Relaxed structures: BaWO4

In BaWO4, a fraction x of the Ba atoms was replaced by Ca. Every composition used one cell of 12 atoms with 2 of these sites, and the atoms and the lattice relaxed.

BaWO4 (I41/a), relaxed in vdW-DF3-opt2 (Quantum ESPRESSO):
{"group": "I4_1/a", "origin": 2, "cell": {"a": 5.64, "c": 12.692}, "sites": [["Ba", "4b", 0, 0.25, 0.625], ["O", "16f", 0.1278, 0.482, 0.2043], ["W", "4a", 0, 0.25, 0.125]]}

BaWO4 (I41/a), relaxed in AM05 (SIESTA):
{"group": "I4_1/a", "origin": 2, "cell": {"a": 5.637, "c": 12.733}, "sites": [["Ba", "4b", 0, 0.25, 0.625], ["O", "16f", 0.1253, 0.4824, 0.2037], ["W", "4a", 0, 0.25, 0.125]]}

BaCaW2O8 (I-4), relaxed in r2SCAN (VASP):
{"group": "I-4", "cell": {"a": 5.479, "c": 11.995}, "sites": [["Ba", "2a", 0, 0, 0], ["Ca", "2c", 0, 0.5, 0.25], ["O", "8g", 0.1241, 0.2395, 0.4146], ["O", "8g", 0.1556, 0.7296, 0.8295], ["W", "2b", 0, 0, 0.5], ["W", "2d", 0, 0.5, 0.75]]}

BaCaW2O8 (I-4), relaxed in vdW-DF3-opt2 (Quantum ESPRESSO):
{"group": "I-4", "cell": {"a": 5.467, "c": 11.991}, "sites": [["Ba", "2a", 0, 0, 0], ["Ca", "2c", 0, 0.5, 0.25], ["O", "8g", 0.1243, 0.2411, 0.4139], ["O", "8g", 0.1579, 0.7307, 0.8295], ["W", "2b", 0, 0, 0.5], ["W", "2d", 0, 0.5, 0.75]]}

BaCaW2O8 (I-4), relaxed in LDA (GPAW):
{"group": "I-4", "cell": {"a": 5.376, "c": 11.652}, "sites": [["Ba", "2a", 0, 0, 0], ["Ca", "2c", 0, 0.5, 0.25], ["O", "8g", 0.1271, 0.2386, 0.413], ["O", "8g", 0.1616, 0.7262, 0.8307], ["W", "2b", 0, 0, 0.5], ["W", "2d", 0, 0.5, 0.75]]}

BaCaW2O8 (I-4), relaxed in AM05 (SIESTA):
{"group": "I-4", "cell": {"a": 5.471, "c": 12.025}, "sites": [["Ba", "2a", 0, 0, 0], ["Ca", "2c", 0, 0.5, 0.25], ["O", "8g", 0.1233, 0.2404, 0.4148], ["O", "8g", 0.1543, 0.7306, 0.8295], ["W", "2b", 0, 0, 0.5], ["W", "2d", 0, 0.5, 0.75]]}
